CdSnBr6 (R3)

The starting structure is that of TiCl3 (R-3), with Ti replaced by equal parts of Cd and Sn and Cl replaced by Br in one ordered arrangement.

Structure relaxed by PBE+D3(BJ) in the program VASP. Also run on that structure: the hybrid PBE0@PBE (GPAW). Relaxed separately: the machine-learned potential PET-OMAD-S+D3(BJ).

Computing times, on virtual CPUs of a shared server
Method | k-points | One run
PBE+D3(BJ) (VASP) | 5×5×5 | not given
r2SCAN+rVV10 (VASP) | 5×5×5 | not given
PBE0@PBE (GPAW) | 3×3×3 | 2.3 min on 2 CPUs
PET-OMAD-S+D3(BJ) | n/a | under 1 s on 1 CPU
One run is the wall time to compute the 8-atom cell from scratch, at fixed geometry with those k-points, plus any analysis of its bands, orbitals and charges, which differs between methods.

The PBE0@PBE k-mesh misses a band edge, which was reached by a step of 0.11 eV along the PBE+D3(BJ) bands. The formation energy's elemental references include the Br2 molecule.

data_CdSnBr6
_symmetry_space_group_name_H-M 'R3'
_symmetry_Int_Tables_number 146
_cell_length_a 6.8
_cell_length_b 6.8
_cell_length_c 18.752
_cell_angle_alpha 90
_cell_angle_beta 90
_cell_angle_gamma 120
loop_
_atom_site_label
_atom_site_fract_x
_atom_site_fract_y
_atom_site_fract_z
Br1 0.3497 0.3307 0.0826
Br2 0.0209 0.3468 0.2503
Cd1 0 0 0.3354
Sn1 0 0 0.6661

Property | PBE+D3(BJ) | PBE0@PBE | PET-OMAD-S+D3(BJ)
Band gap (eV) | 1.81 | 3.59 | n/a
Formation energy (eV/atom) | −0.961 | n/a | −0.993
Volume per atom (Å³) | 31.29 | n/a | 28.58
Mean static permittivity | 7.5 | n/a | n/a
Bulk modulus (GPa) | 13 | n/a | 17

In PBE+D3(BJ) the gap is indirect; the valence edge is mainly Br p; the conduction edge is mainly Br p and Sn s.

At 0 K, PBE+D3(BJ) finds no imaginary vibration at the zone centre.